Relaxed structures: TaNb3P4

In TaNb3P4, one Nb atom in 12 (site 2 of 2) was replaced by Ti or Zr. All runs used one cell of 32 atoms, in which the atoms and the lattice relaxed.

Ti substituting for Nb (site 2 of 2) in TaNb3P4 (C2), 1 in 12, relaxed in PBEsol (VASP):
32
Lattice="2.3588 5.6381 -4.6925 2.3588 -5.6381 -4.6925 -9.3772 0 0.0291" pbc="T T T"
Ti -2.323 0 -7.021
Nb 2.366 0.001 -7.035
P -4.651 0.921 -7.017
P 0.006 0.921 -7.024
P -3.492 -1.858 -5.852
P 1.187 -1.887 -5.86
Nb 1.184 2.817 -5.862
P -1.162 3.747 -5.858
Nb -5.834 -2.817 -5.838
Nb -1.15 -2.818 -5.849
Nb -3.505 2.82 -5.837
P -5.849 3.749 -5.833
P -4.679 -4.717 -4.656
P 0.015 -4.708 -4.687
Ta -4.677 0 -4.667
Ta 0.013 -0.001 -4.687
P -2.325 0.921 -4.693
P 2.358 0.93 -4.691
Ta -7.017 5.637 -4.662
Nb -3.499 -2.818 -3.512
Nb 1.189 -2.821 -3.516
P -5.842 -1.891 -3.491
P -1.155 -1.889 -3.515
Nb -5.854 2.82 -3.5
Nb -1.169 2.821 -3.511
P -3.512 3.78 -3.496
P 1.186 3.751 -3.518
Nb -7.026 -0.005 -2.317
Nb -2.337 -0.005 -2.339
P -4.681 0.936 -2.328
P 0.007 0.934 -2.343
Ta -4.686 0 0.011

Zr substituting for Nb (site 2 of 2) in TaNb3P4 (C2), 1 in 12, relaxed in PBEsol (VASP):
32
Lattice="2.3711 5.6669 -4.7103 2.3711 -5.6669 -4.7103 -9.4088 0 0.0377" pbc="T T T"
Nb 2.381 -0.003 -7.061
P 0.072 0.955 -7.057
Zr -2.324 0 -7.042
P -4.72 0.955 -7.027
Nb -5.868 -2.831 -5.859
Nb -1.153 -2.848 -5.861
P 1.182 -1.89 -5.882
Nb -3.509 2.837 -5.858
Nb 1.207 2.847 -5.879
P -1.157 3.76 -5.87
P -3.528 -1.92 -5.847
P -5.858 3.781 -5.844
Ta -7.036 -5.658 -4.671
P -4.68 -4.722 -4.73
P 0.017 -4.731 -4.696
Ta -4.692 -0.008 -4.679
Ta 0.017 0.009 -4.702
P 2.372 0.936 -4.715
Ta -2.326 5.659 -4.695
P -2.339 0.945 -4.643
Nb -3.509 -2.83 -3.515
Nb 1.183 -2.82 -3.533
P -5.862 -1.907 -3.503
P -1.161 -1.886 -3.53
Nb -5.866 2.819 -3.512
Nb -1.151 2.835 -3.515
P -3.491 3.747 -3.527
P 1.208 3.777 -3.529
P 0.009 0.934 -2.35
Nb -7.048 -0.009 -2.34
Nb -2.342 -0.009 -2.323
P -4.695 0.927 -2.332
